Monoclinic In3Al6B2C from first principles

In3Al6B2C was built from GaAl2C (R-3m) by replacing Ga by In, then replacing 66.7% of the C by B in an ordered pattern.

How was it computed?
The DFT code relaxed the cell in PBEsol, with the DFT code's soft PAW datasets, plane waves to 420 eV, Gaussian smearing of 0.1 eV. A copy was also relaxed with the hybrid HSE06 and r2SCAN.

Computing times, on virtual CPUs of a shared AMD EPYC server
Method | k-points | One run
PBEsol | 10×10×6 | 1.8 min on 1 CPU
r2SCAN | 10×10×6 | 2 min on 1 CPU
HSE06 | 10×10×6 | 1.8 min on 16 CPUs
One run is the wall time to compute the 12-atom cell from scratch, at fixed geometry with those k-points, plus any analysis of its bands, orbitals and charges, which differs between methods.

The formation energy's elemental references include diamond-cubic C. HSE06 tends to make a metal's bands too wide and its moments too large, so a GGA is often nearer to measurement. The density of states is a broadened average over interpolated bands, and can be 20% or more from the value at the Fermi level itself. The k-mesh alone changes the proportions of a cell here by 37.5%, so axial ratios and single lattice constants are uncertain by about that much.

Where are the atoms?
Monoclinic, C2/m (No. 12), with a = 5.781 Å, b = 9.866 Å, c = 7.720 Å, β = 110.3°
C 2c (0, 0, 1/2)
B 4h (0, 0.333, 1/2)
Al 4i (0.265, 0, 0.366), 8j (0.278, 0.337, 0.370)
In 2a (0, 0, 0), 4g (0, 0.337, 0)

What does the calculation predict?
Property | Method and value
Formation energy (eV/atom) | PBEsol gives 0.139, HSE06 gives 0.105, r2SCAN gives 0.084
Volume per atom (Å³) | PBEsol gives 17.20, HSE06 gives 17.36, r2SCAN gives 17.55
Bulk modulus (GPa) | PBEsol gives 69, r2SCAN gives 71
Density of states within 0.4 eV of E_F (states/eV per atom) | PBEsol gives 0.32, HSE06 gives 0.23, r2SCAN gives 0.31
Shear modulus (GPa) | PBEsol gives 30, r2SCAN gives 32

It has no band gap in PBEsol. It has none in HSE06 either. The machine-learned potential SevenNet-l3i5 has no result, as it relaxes the crystal to another structure.

What is known of its stability?
At 0 K, r2SCAN finds no imaginary vibration at the zone centre. In PBEsol it is unstable against its elements.